Relaxed structures: TaW2MoS8

In TaW2MoS8, every Mo atom was replaced by Zr, Sn or Re. Each began in the structure of TaW2MoS8, and the atoms and the lattice relaxed within its symmetry.

TaW2SnS8 (Pmm2), unstable to distortion according to a learned potential, relaxed in PBE+D3(BJ) (VASP):
{"group": "Pmm2", "cell": {"a": 3.281, "b": 11.861, "c": 5.877}, "sites": [["S", "2g", 0, 0.1299, 0.1593], ["S", "2g", 0, 0.3679, 0.809], ["S", "2h", 0.5, 0.1271, 0.6696], ["S", "2h", 0.5, 0.366, 0.3627], ["Sn", "1b", 0, 0.5, 0.165], ["Ta", "1c", 0.5, 0, 0.3296], ["W", "1a", 0, 0, 0.8353], ["W", "1d", 0.5, 0.5, 0.6689]]}
